Relaxed structures: LaSi2NbO8

In LaSi2NbO8, a fraction x of the Si atoms was replaced by Ge. Every composition used one cell of 12 atoms with 2 of these sites, and the atoms and the lattice relaxed.

LaSi2NbO8 (I-4m2), relaxed in BLYP (Quantum ESPRESSO):
{"group": "I-4m2", "cell": {"a": 7.02, "c": 6.093}, "sites": [["La", "2a", 0, 0, 0], ["Nb", "2c", 0, 0.5, 0.25], ["O", "8i", 0, 0.1949, 0.3413], ["O", "8i", 0, 0.3349, 0.9425], ["Si", "2b", 0, 0, 0.5], ["Si", "2d", 0, 0.5, 0.75]]}

LaSi2NbO8 (I-4m2), relaxed in r2SCAN+rVV10 (VASP):
{"group": "I-4m2", "cell": {"a": 6.867, "c": 5.994}, "sites": [["La", "2a", 0, 0, 0], ["Nb", "2c", 0, 0.5, 0.25], ["O", "8i", 0, 0.1976, 0.3425], ["O", "8i", 0, 0.3336, 0.9426], ["Si", "2b", 0, 0, 0.5], ["Si", "2d", 0, 0.5, 0.75]]}

LaSiGeNbO8 (I-4m2), relaxed in r2SCAN (VASP):
{"group": "I-4m2", "cell": {"a": 6.965, "c": 6.123}, "sites": [["Ge", "2d", 0, 0.5, 0.75], ["La", "2a", 0, 0, 0], ["Nb", "2c", 0, 0.5, 0.25], ["O", "8i", 0, 0.1928, 0.3417], ["O", "8i", 0, 0.332, 0.9625], ["Si", "2b", 0, 0, 0.5]]}

LaSiGeNbO8 (I-4m2), relaxed in PBEsol (VASP):
{"group": "I-4m2", "cell": {"a": 6.944, "c": 6.111}, "sites": [["Ge", "2d", 0, 0.5, 0.75], ["La", "2a", 0, 0, 0], ["Nb", "2c", 0, 0.5, 0.25], ["O", "8i", 0, 0.1939, 0.3401], ["O", "8i", 0, 0.3314, 0.9637], ["Si", "2b", 0, 0, 0.5]]}

LaSiGeNbO8 (I-4m2), relaxed in BLYP (Quantum ESPRESSO):
{"group": "I-4m2", "cell": {"a": 7.112, "c": 6.221}, "sites": [["Ge", "2d", 0, 0.5, 0.75], ["La", "2a", 0, 0, 0], ["Nb", "2c", 0, 0.5, 0.25], ["O", "8i", 0, 0.1901, 0.3405], ["O", "8i", 0, 0.3328, 0.9638], ["Si", "2b", 0, 0, 0.5]]}

LaSiGeNbO8 (I-4m2), relaxed in r2SCAN+rVV10 (VASP):
{"group": "I-4m2", "cell": {"a": 6.94, "c": 6.119}, "sites": [["Ge", "2d", 0, 0.5, 0.75], ["La", "2a", 0, 0, 0], ["Nb", "2c", 0, 0.5, 0.25], ["O", "8i", 0, 0.1935, 0.3419], ["O", "8i", 0, 0.3316, 0.9621], ["Si", "2b", 0, 0, 0.5]]}

LaGe2NbO8 (I-4m2), relaxed in BLYP (Quantum ESPRESSO):
{"group": "I-4m2", "cell": {"a": 7.139, "c": 6.36}, "sites": [["Ge", "2b", 0, 0, 0.5], ["Ge", "2d", 0, 0.5, 0.75], ["La", "2a", 0, 0, 0], ["Nb", "2c", 0, 0.5, 0.25], ["O", "8i", 0, 0.2014, 0.3271], ["O", "8i", 0, 0.3323, 0.9585]]}
